Relaxed structures: CuAlS2

In CuAlS2, one Cu atom in 10 was replaced by Sn or Sb. All runs used one cell of 40 atoms, in which the atoms and the lattice relaxed.

CuAlS2 (I-42d), relaxed in r2SCAN+D3(BJ)-ATM:
{"group": "I-42d", "cell": {"a": 5.274, "c": 10.444}, "sites": [["Al", "4b", 0, 0, 0.5], ["Cu", "4a", 0, 0, 0], ["S", "8d", 0.2437, 0.75, 0.625]]}

CuAlS2 (I-42d), relaxed in CAM-B3LYP:
{"group": "I-42d", "cell": {"a": 5.369, "c": 10.501}, "sites": [["Al", "4b", 0, 0, 0.5], ["Cu", "4a", 0, 0, 0], ["S", "8d", 0.2344, 0.75, 0.625]]}

Sn substituting for Cu in CuAlS2 (I-42d), 1 in 10, spin-polarized, relaxed in r2SCAN:
{"group": "I-4", "cell": {"a": 12.097, "c": 10.382}, "sites": [["Al", "2b", 0, 0, 0.5], ["Al", "2d", 0, 0.5, 0.75], ["Al", "8g", 0.0996, 0.2059, 0.2535], ["Al", "8g", 0.1, 0.6883, 0.9958], ["Cu", "2c", 0, 0.5, 0.25], ["Cu", "8g", 0.0979, 0.2025, 0.7452], ["Cu", "8g", 0.1058, 0.7049, 0.5033], ["S", "8g", 0.0438, 0.3484, 0.3808], ["S", "8g", 0.049, 0.3523, 0.8724], ["S", "8g", 0.0537, 0.8562, 0.6273], ["S", "8g", 0.0599, 0.8162, 0.143], ["S", "8g", 0.2435, 0.7521, 0.876], ["Sn", "2a", 0, 0, 0]]}

Sn substituting for Cu in CuAlS2 (I-42d), 1 in 10, spin-polarized, relaxed in PBEsol:
{"group": "I-4", "cell": {"a": 11.944, "c": 10.447}, "sites": [["Al", "2b", 0, 0, 0.5], ["Al", "2d", 0, 0.5, 0.75], ["Al", "8g", 0.0982, 0.691, 0.9967], ["Al", "8g", 0.1024, 0.2066, 0.2559], ["Cu", "2c", 0, 0.5, 0.25], ["Cu", "8g", 0.0976, 0.2046, 0.7431], ["Cu", "8g", 0.1043, 0.7037, 0.5025], ["S", "8g", 0.0437, 0.3512, 0.3805], ["S", "8g", 0.0519, 0.351, 0.8726], ["S", "8g", 0.0524, 0.853, 0.6259], ["S", "8g", 0.0601, 0.8202, 0.1477], ["S", "8g", 0.2455, 0.7511, 0.8776], ["Sn", "2a", 0, 0, 0]]}

Sn substituting for Cu in CuAlS2 (I-42d), 1 in 10, spin-polarized, relaxed in r2SCAN+D3(BJ)-ATM:
{"group": "I-4", "cell": {"a": 12.048, "c": 10.343}, "sites": [["Al", "2b", 0, 0, 0.5], ["Al", "2d", 0, 0.5, 0.75], ["Al", "8g", 0.0997, 0.206, 0.2535], ["Al", "8g", 0.0999, 0.6882, 0.9957], ["Cu", "2c", 0, 0.5, 0.25], ["Cu", "8g", 0.0977, 0.2025, 0.7452], ["Cu", "8g", 0.106, 0.7051, 0.5035], ["S", "8g", 0.0434, 0.3486, 0.3809], ["S", "8g", 0.0494, 0.3522, 0.8724], ["S", "8g", 0.0537, 0.8561, 0.6274], ["S", "8g", 0.0601, 0.8162, 0.1431], ["S", "8g", 0.2437, 0.7519, 0.876], ["Sn", "2a", 0, 0, 0]]}

Sn substituting for Cu in CuAlS2 (I-42d), 1 in 10, spin-polarized, relaxed in CAM-B3LYP:
{"group": "I-4", "cell": {"a": 12.278, "c": 10.408}, "sites": [["Al", "2b", 0, 0, 0.5], ["Al", "2d", 0, 0.5, 0.75], ["Al", "8g", 0.0987, 0.2055, 0.2528], ["Al", "8g", 0.1008, 0.6883, 0.9957], ["Cu", "2c", 0, 0.5, 0.25], ["Cu", "8g", 0.0982, 0.2014, 0.7471], ["Cu", "8g", 0.1058, 0.7051, 0.5028], ["S", "8g", 0.0446, 0.3543, 0.8724], ["S", "8g", 0.0475, 0.3458, 0.3812], ["S", "8g", 0.0556, 0.8601, 0.6277], ["S", "8g", 0.057, 0.8138, 0.1399], ["S", "8g", 0.2404, 0.7538, 0.875], ["Sn", "2a", 0, 0, 0]]}

Sb substituting for Cu in CuAlS2 (I-42d), 1 in 10, relaxed in r2SCAN (doubtful: the cells may differ in a second way, such as a distortion that only some of them made, so their differences needn't come from the stated change):
40
Lattice="8.0309 -2.7093 -5.2982 -2.6824 -8.0699 -5.3371 2.6801 7.9998 -5.2273" pbc="T T T"
Al 5.37 -2.695 -13.176
Cu 7.95 -0.044 -13.182
S 6.573 1.362 -12.003
S 3.995 -1.391 -11.926
S 6.585 -3.896 -11.769
Cu 5.365 -5.429 -10.585
Al 2.752 -2.764 -10.612
Cu 5.347 -0.021 -10.599
Al 7.873 2.626 -10.644
Al 7.948 -2.669 -10.529
S 9.029 0.985 -9.593
S 1.524 -1.249 -9.399
S 3.99 -9.422 -9.317
S 4.027 -4.069 -9.277
S 6.632 -1.38 -9.194
S 3.993 1.252 -9.155
S 6.803 3.967 -9.13
Sb 0.39 -3.337 -8.214
Al 2.489 -5.253 -8.085
Cu 5.325 -2.755 -7.902
Al 7.926 -0.055 -7.91
Cu 5.354 2.641 -7.883
Al 2.704 -0.044 -7.847
S 1.271 1.214 -6.651
S -1.312 -6.589 -6.649
S 6.683 -4.098 -6.586
S 4.022 -1.361 -6.563
S 6.698 1.283 -6.562
S 4.033 4.048 -6.584
S 1.651 -4.256 -6.121
Cu 2.731 2.514 -5.452
Cu 8.016 -2.635 -5.352
Al 5.359 -0.034 -5.269
Al -0.032 -5.4 -5.156
Cu 2.759 -2.544 -5.049
S 4.023 1.271 -4.008
S -1.323 -4.019 -3.928
S 1.236 -1.273 -3.908
Al -0.023 -2.668 -2.634
Cu 2.639 0.039 -2.622

Sb substituting for Cu in CuAlS2 (I-42d), 1 in 10, relaxed in PBEsol (doubtful: the cells may differ in a second way, such as a distortion that only some of them made, so their differences needn't come from the stated change):
40
Lattice="7.9368 -2.7125 -5.266 -2.656 -8.013 -5.3465 2.6217 7.9259 -5.1938" pbc="T T T"
Al 5.276 -2.692 -13.118
Cu 7.836 -0.089 -13.145
S 6.47 1.279 -11.961
S 3.905 -1.39 -11.856
S 6.544 -3.929 -11.775
Cu 5.307 -5.399 -10.578
Al 2.658 -2.786 -10.551
Cu 5.253 -0.054 -10.553
Al 7.727 2.595 -10.602
Al 7.84 -2.665 -10.485
S 8.916 0.952 -9.583
S 3.959 -9.362 -9.306
S 4.004 -4.068 -9.26
S 1.397 -1.283 -9.34
S 6.598 -6.692 -9.212
S 6.512 -1.384 -9.16
S 3.939 1.21 -9.132
S 6.667 3.922 -9.063
Al 2.468 -5.25 -8.064
Sb 0.334 -3.396 -8.145
Cu 5.247 -2.763 -7.878
Al 7.828 -0.069 -7.873
Al 2.637 -0.075 -7.823
Cu 5.252 2.58 -7.848
S -1.299 -6.566 -6.653
S 6.602 -4.049 -6.564
S 3.971 -1.393 -6.551
S 1.238 1.232 -6.64
S 3.956 3.967 -6.554
S 6.615 1.293 -6.531
S 1.703 -4.231 -6.079
Cu 2.676 2.474 -5.414
Cu 7.921 -2.633 -5.317
Al 5.285 -0.048 -5.252
Al -0.026 -5.353 -5.165
Cu 2.739 -2.506 -5.011
S 3.939 1.243 -3.985
S 1.239 -1.252 -3.893
Al -0.028 -2.653 -2.633
Cu 2.608 0.02 -2.592

Sb substituting for Cu in CuAlS2 (I-42d), 1 in 10, relaxed in r2SCAN+D3(BJ)-ATM (doubtful: the cells may differ in a second way, such as a distortion that only some of them made, so their differences needn't come from the stated change):
40
Lattice="7.9893 -2.7044 -5.2736 -2.6718 -8.0389 -5.3259 2.6587 7.9643 -5.2036" pbc="T T T"
Al 5.335 -2.69 -13.126
Cu 7.901 -0.055 -13.134
S 6.53 1.343 -11.959
S 3.963 -1.391 -11.878
S 6.557 -3.892 -11.734
Cu 5.335 -5.413 -10.552
Al 2.722 -2.762 -10.571
Cu 5.31 -0.03 -10.557
Al 7.819 2.611 -10.603
Al 7.902 -2.662 -10.486
S 8.975 0.972 -9.566
S 1.489 -1.259 -9.355
S 3.969 -9.387 -9.29
S 4.003 -4.06 -9.246
S 6.588 -1.381 -9.157
S 3.965 1.237 -9.123
S 6.76 3.945 -9.085
Sb 0.368 -3.346 -8.175
Al 2.475 -5.241 -8.054
Cu 5.289 -2.754 -7.871
Al 7.882 -0.058 -7.879
Cu 5.313 2.62 -7.851
Al 2.679 -0.055 -7.818
S -1.306 -6.561 -6.633
S 6.647 -4.081 -6.561
S 1.257 1.21 -6.631
S 4.005 4.026 -6.557
S 3.999 -1.362 -6.539
S 6.662 1.279 -6.536
S 1.656 -4.237 -6.094
Cu 2.713 2.494 -5.433
Cu 7.978 -2.631 -5.328
Al 5.33 -0.037 -5.25
Al -0.031 -5.376 -5.142
Cu 2.749 -2.529 -5.019
S 3.999 1.262 -3.99
S -1.32 -4.001 -3.921
S 1.229 -1.264 -3.893
Al -0.025 -2.658 -2.626
Cu 2.624 0.037 -2.606

Sb substituting for Cu in CuAlS2 (I-42d), 1 in 10, relaxed in CAM-B3LYP (doubtful: the cells may differ in a second way, such as a distortion that only some of them made, so their differences needn't come from the stated change):
40
Lattice="8.1744 -2.7337 -5.3025 -2.723 -8.1735 -5.3145 2.7331 8.1306 -5.2538" pbc="T T T"
Al 5.461 -2.707 -13.19
Cu 8.133 -0.017 -13.199
S 6.739 1.439 -11.997
S 4.069 -1.427 -11.944
S 6.674 -3.873 -11.765
Cu 5.461 -5.475 -10.578
Al 2.808 -2.761 -10.62
Cu 5.451 -0.003 -10.607
Al 8.049 2.685 -10.642
Al 8.093 -2.697 -10.547
S 9.169 1.067 -9.534
S 1.633 -1.231 -9.393
S 4.008 -9.535 -9.291
S 4.037 -4.095 -9.268
S 6.813 -1.388 -9.199
S 4.024 1.318 -9.163
S 6.955 4.057 -9.184
Sb 0.443 -3.309 -8.252
Al 2.599 -5.358 -8.051
Cu 5.43 -2.769 -7.909
Al 2.768 0 -7.851
Al 8.068 -0.041 -7.91
Cu 5.473 2.72 -7.902
S -1.35 -6.643 -6.624
S 6.8 -4.199 -6.588
S 4.093 -1.299 -6.564
S 1.313 1.208 -6.629
S 6.805 1.265 -6.57
S 4.109 4.179 -6.605
S 1.636 -4.364 -6.198
Cu 2.784 2.601 -5.435
Cu 8.132 -2.678 -5.335
Al 5.454 -0.014 -5.263
Al -0.033 -5.481 -5.161
Cu 2.788 -2.587 -5.099
S 4.147 1.321 -3.998
S -1.284 -4.073 -3.931
S 1.212 -1.305 -3.93
Al -0.017 -2.701 -2.633
Cu 2.679 0.04 -2.636
